Hexagonal Eu2Re3Os from first principles

The starting structure is that of YOs2 (P63/mmc), with Y replaced by Eu, and the Os on one of its sites replaced by Re.

VASP relaxed the atoms and the lattice in PBE+U, with PBE PAW potentials (Eu, Re, Os), a 520 eV cutoff, Gaussian smearing of 0.1 eV, U = 6 eV on Eu f and 6×6×3 k-points along the computed cell's own vectors. The spins are collinear and spin–orbit coupling is left out, so no moment has an orbital part. An atom's moment is the part within a sphere round it, so the atoms' moments needn't add up to the cell's.

Computing times, on virtual CPUs of a shared Intel Xeon server
Method | k-points | Work | Runs | Total CPU time
PBE+U (VASP) | 6×6×3 | 1 cell of 12 atoms, relaxed | 5 | 43 h
A total includes any relaxation, mostly from another method's geometry, and further runs for band edges, spin states, other properties or references, whose cells and meshes can differ.

The PBE+U formation energy is against the pure elements, each relaxed by the same method, and has no fitted corrections. In a test on known compounds, such values lay typically 0.05 eV per atom from measured enthalpies, and over 0.18 in one case of ten.

Property | Method and value
Net spin moment of the 12-atom cell | PBE+U gives 27.81 μB
Formation energy | PBE+U gives 0.334 eV/atom
Volume | PBE+U gives 19.23 Å³ per atom

In PBE+U the state given has parallel spins, and no gap or one of under 0.1 eV. Its spins started with sizes of 7 μB on Eu. The crystal was relaxed from a start with parallel spins. No other order was tried, so the true one is left open. The relaxation kept the symmetry of the atoms and their starting spins. Any distortions of under 0.02 Å were then averaged out.

As the formation energy is positive, the crystal is unstable against its elements in this method.

The crystal is hexagonal, P63/mmc (No. 194), with a = 5.426 Å, c = 9.050 Å. These and the sites are of the conventional cell, and the computed one has 12 atoms.

Element | Site | Position | Spin moment in PBE+U (μB)
Eu | 4f | 1/3, 2/3, 0.0614 | 6.63
Re | 6h | 0.3423, 0.1712, 1/4 | −0.04
Os | 2a | 0, 0, 0 | −0.05